Relaxed structures: BeZnSe2

In BeZnSe2, every Be atom was replaced by Mg, Cd or Hg. Each began in the structure of BeZnSe2, and the atoms and the lattice relaxed within its symmetry.

BeZnSe2 (Pmc21), relaxed in HSE06 (VASP):
{"group": "Pmc2_1", "cell": {"a": 3.803, "b": 6.658, "c": 6.293}, "sites": [["Be", "2b", 0.5, 0.3402, 0.5035], ["Se", "2a", 0, 0.1837, 0.61], ["Se", "2b", 0.5, 0.3542, 0.1469], ["Zn", "2a", 0, 0.1709, 0.0002]]}

MgZnSe2 (Pmc21), relaxed in HSE06 (VASP):
{"group": "Pmc2_1", "cell": {"a": 4.113, "b": 7.153, "c": 6.718}, "sites": [["Mg", "2b", 0.5, 0.3299, 0.503], ["Se", "2a", 0, 0.158, 0.6348], ["Se", "2b", 0.5, 0.327, 0.1194], ["Zn", "2a", 0, 0.1641, 0.0033]]}

MgZnSe2 (Pmc21), relaxed in PBEsol (GPAW):
{"group": "Pmc2_1", "cell": {"a": 4.079, "b": 7.117, "c": 6.681}, "sites": [["Mg", "2b", 0.5, 0.329, 0.5026], ["Se", "2a", 0, 0.1549, 0.6374], ["Se", "2b", 0.5, 0.3256, 0.1171], ["Zn", "2a", 0, 0.1638, 0.0035]]}

CdZnSe2 (Pmc21), relaxed in HSE06 (VASP):
{"group": "Pmc2_1", "cell": {"a": 4.163, "b": 7.276, "c": 6.852}, "sites": [["Cd", "2b", 0.5, 0.3293, 0.5005], ["Se", "2a", 0, 0.1504, 0.6431], ["Se", "2b", 0.5, 0.3207, 0.1126], ["Zn", "2a", 0, 0.1622, 0.0043]]}

HgZnSe2 (Pmc21), relaxed in HSE06 (VASP):
{"group": "Pmc2_1", "cell": {"a": 4.173, "b": 7.283, "c": 6.886}, "sites": [["Hg", "2b", 0.5, 0.3284, 0.4983], ["Se", "2a", 0, 0.1489, 0.6454], ["Se", "2b", 0.5, 0.3202, 0.1115], ["Zn", "2a", 0, 0.1625, 0.0053]]}

HgZnSe2 (Pmc21), relaxed in PBEsol (GPAW):
{"group": "Pmc2_1", "cell": {"a": 4.128, "b": 7.225, "c": 6.835}, "sites": [["Hg", "2b", 0.5, 0.3276, 0.4973], ["Se", "2a", 0, 0.1467, 0.6478], ["Se", "2b", 0.5, 0.3198, 0.1097], ["Zn", "2a", 0, 0.1623, 0.0058]]}
